Relaxed structures: SrZrO3

Shear strain was applied to SrZrO3 between [010] and [100]. The strain is the decrease of the right angle between them, in hundredths of a radian. Only the atoms relaxed in the strained cells.

SrZrO3 (Pnma), +2.25% shear strain between [010] and [100], relaxed in r2SCAN:
{"group": "P2_1/c", "cell": {"a": 8.21, "b": 5.794, "c": 5.84, "beta": 91.29}, "sites": [["O", "4e", 0.0393, 0.7134, 0.2143], ["O", "4e", 0.2501, 0.0745, 0.0186], ["O", "4e", 0.4606, 0.7161, 0.2155], ["Sr", "4e", 0.2498, 0.5067, 0.9697], ["Zr", "2a", 0, 0, 0], ["Zr", "2b", 0.5, 0, 0]]}

SrZrO3 (Pnma), +2.25% shear strain between [010] and [100], relaxed in PBEsol:
{"group": "P2_1/c", "cell": {"a": 8.162, "b": 5.758, "c": 5.815, "beta": 91.29}, "sites": [["O", "4e", 0.0411, 0.7123, 0.2133], ["O", "4e", 0.2501, 0.0779, 0.0205], ["O", "4e", 0.4586, 0.715, 0.2144], ["Sr", "4e", 0.2497, 0.5076, 0.9671], ["Zr", "2a", 0, 0, 0], ["Zr", "2b", 0.5, 0, 0]]}

SrZrO3 (Pnma), +2.25% shear strain between [010] and [100], relaxed in r2SCAN+D3(BJ):
{"group": "P2_1/c", "cell": {"a": 8.185, "b": 5.777, "c": 5.822, "beta": 91.29}, "sites": [["O", "4e", 0.0396, 0.7126, 0.2136], ["O", "4e", 0.2501, 0.0754, 0.0187], ["O", "4e", 0.4602, 0.7155, 0.2149], ["Sr", "4e", 0.2498, 0.5067, 0.9693], ["Zr", "2a", 0, 0, 0], ["Zr", "2b", 0.5, 0, 0]]}

SrZrO3 (Pnma), +4.5% shear strain between [010] and [100], relaxed in r2SCAN:
{"group": "P2_1/c", "cell": {"a": 8.211, "b": 5.794, "c": 5.841, "beta": 92.58}, "sites": [["O", "4e", 0.0393, 0.7127, 0.2143], ["O", "4e", 0.2501, 0.0747, 0.0184], ["O", "4e", 0.4603, 0.7183, 0.2168], ["Sr", "4e", 0.2495, 0.5067, 0.9703], ["Zr", "2a", 0, 0, 0], ["Zr", "2b", 0.5, 0, 0]]}

SrZrO3 (Pnma), +4.5% shear strain between [010] and [100], relaxed in PBEsol:
{"group": "P2_1/c", "cell": {"a": 8.163, "b": 5.758, "c": 5.816, "beta": 92.58}, "sites": [["O", "4e", 0.0411, 0.7115, 0.2133], ["O", "4e", 0.2502, 0.0781, 0.0204], ["O", "4e", 0.4583, 0.7173, 0.2158], ["Sr", "4e", 0.2494, 0.5076, 0.9677], ["Zr", "2a", 0, 0, 0], ["Zr", "2b", 0.5, 0, 0]]}

SrZrO3 (Pnma), +4.5% shear strain between [010] and [100], relaxed in r2SCAN+D3(BJ):
{"group": "P2_1/c", "cell": {"a": 8.187, "b": 5.777, "c": 5.823, "beta": 92.58}, "sites": [["O", "4e", 0.0397, 0.7118, 0.2136], ["O", "4e", 0.2501, 0.0756, 0.0186], ["O", "4e", 0.4599, 0.718, 0.2165], ["Sr", "4e", 0.2496, 0.5067, 0.9699], ["Zr", "2a", 0, 0, 0], ["Zr", "2b", 0.5, 0, 0]]}

SrZrO3 (Pnma), +6.75% shear strain between [010] and [100], relaxed in r2SCAN:
{"group": "P2_1/c", "cell": {"a": 8.214, "b": 5.794, "c": 5.843, "beta": 93.87}, "sites": [["O", "4e", 0.0395, 0.7123, 0.2146], ["O", "4e", 0.2501, 0.0752, 0.0181], ["O", "4e", 0.4597, 0.7218, 0.2196], ["Sr", "4e", 0.2493, 0.5068, 0.9715], ["Zr", "2a", 0, 0, 0], ["Zr", "2b", 0.5, 0, 0]]}

SrZrO3 (Pnma), +6.75% shear strain between [010] and [100], relaxed in PBEsol:
{"group": "P2_1/c", "cell": {"a": 8.166, "b": 5.758, "c": 5.818, "beta": 93.87}, "sites": [["O", "4e", 0.0412, 0.711, 0.2136], ["O", "4e", 0.2502, 0.0785, 0.0201], ["O", "4e", 0.4577, 0.7206, 0.2181], ["Sr", "4e", 0.2492, 0.5077, 0.9689], ["Zr", "2a", 0, 0, 0], ["Zr", "2b", 0.5, 0, 0]]}

SrZrO3 (Pnma), +6.75% shear strain between [010] and [100], relaxed in r2SCAN+D3(BJ):
{"group": "P2_1/c", "cell": {"a": 8.189, "b": 5.777, "c": 5.825, "beta": 93.87}, "sites": [["O", "4e", 0.0399, 0.7114, 0.2138], ["O", "4e", 0.2502, 0.0762, 0.0182], ["O", "4e", 0.4592, 0.7218, 0.2195], ["Sr", "4e", 0.2494, 0.5069, 0.9711], ["Zr", "2a", 0, 0, 0], ["Zr", "2b", 0.5, 0, 0]]}
